Orthorhombic KBaCrO3 from first principles

The starting structure is that of KBaFeO3 (Cmce), with Fe replaced by Cr.

Method
VASP relaxed the atoms and the lattice in PBE+U, with PBE PAW potentials (O, K_sv, Cr_pv, Ba_sv_GW), a 520 eV cutoff, Gaussian smearing of 0.05 eV, U = 3.7 eV on Cr d and 4×4×2 k-points along the computed cell's own vectors. r2SCAN was run once at that geometry, with no U, from the same starting spins. Its potential for Cr has the 3p shell in the core. The spins are collinear and spin–orbit coupling is left out, so no moment has an orbital part. An atom's moment is the part within a sphere round it, so the atoms' moments needn't add up to the cell's. In a test, such moments on V to Ni lay typically 0.2 to 0.4 μB from measured ordered moments. In a test, a search of spin orders like the one below ended with antiparallel spins for three in four known antiferromagnets, and with parallel ones for seven in eight ferromagnets.

Computing times, on virtual CPUs of a shared Intel Xeon server
Method | k-points | Work | Runs | Total CPU time
PBE+U (VASP) | 4×4×2 | 1 cell of 24 atoms, relaxed | 10 | 13 h
r2SCAN (VASP) | 4×4×2 | 1 cell of 24 atoms, fixed geometry | 1 | 96 min
A total includes any relaxation, mostly from another method's geometry, and further runs for band edges, spin states, other properties or references, whose cells and meshes can differ.

A machine-learned potential finds that the relaxed structure, once disturbed, distorts and gains about 12 meV per atom or more. The PBE+U formation energy is against the pure elements, each relaxed by the same method but with no U on Cr. It includes the fitted corrections of Wang et al. (2021) that the Materials Project uses: −0.687 eV for each O and −1.999 eV for each Cr. In a test on known compounds, such values lay typically 0.05 eV per atom from measured enthalpies, and over 0.18 in one case of ten. It doesn't show whether the crystal is stable against other compounds.

Structure
The crystal is orthorhombic (Cmce). Its 24-atom cell in extended XYZ format, in Å:
24
Lattice="2.9521 -5.8219 0 2.9521 5.8219 0 0 0 13.0421" pbc="T T T"
O 1.476 -2.794 3.261
O 1.476 2.794 9.782
O 4.428 2.794 9.782
O 4.428 -2.794 3.261
O 2.952 -4.971 4.971
O 2.952 4.971 8.071
O 2.952 -0.851 11.492
O 2.952 3.843 0.624
O 2.952 -1.979 5.897
O 2.952 1.979 7.146
O 2.952 -3.843 12.418
O 2.952 0.851 1.55
K 2.952 -5.229 1.799
K 2.952 5.229 11.243
K 2.952 -0.593 8.32
K 2.952 0.593 4.722
Cr 2.952 -2.654 10.968
Cr 2.952 3.167 8.595
Cr 2.952 2.654 2.074
Cr 2.952 -3.167 4.447
Ba 2.952 4.145 5.442
Ba 2.952 1.677 11.963
Ba 2.952 -1.677 1.079
Ba 2.952 -4.145 7.6

Spin moments in μB, in the same order of atoms:
PBE+U: 0.08 −0.08 −0.08 0.08 0.04 −0.04 −0.04 0.04 0.04 −0.04 −0.04 0.04 0.00 0.00 0.00 0.00 2.97 2.97 −2.97 −2.97 0.00 0.00 0.00 0.00
r2SCAN: 0.03 −0.03 −0.03 0.03 0.01 −0.01 −0.01 0.00 0.00 0.00 0.00 0.01 0.00 0.00 0.00 0.00 2.82 2.82 −2.82 −2.82 0.00 0.00 0.00 0.00

Results
Net spin moment of the 24-atom cell: PBE+U gives 0.00 μB, r2SCAN gives 0.00 μB
Formation energy: PBE+U gives −2.273 eV/atom
Volume: PBE+U gives 18.68 Å³ per atom

In PBE+U the state given has antiparallel spins that cancel, and a gap at the computed k-points. Its spins started with sizes of 4 μB on Cr. The crystal was first relaxed from a start with parallel spins, and two other patterns of signs were then tried at that geometry. The lower lay 1 meV per atom of Cr below the first state, so it was relaxed in its turn and is the one given. The first had parallel spins, with a net moment of 12.00 μB for this cell. So small a difference leaves the true order open. The relaxation kept the symmetry of the atoms and their starting spins. Any distortions of under 0.02 Å were then averaged out.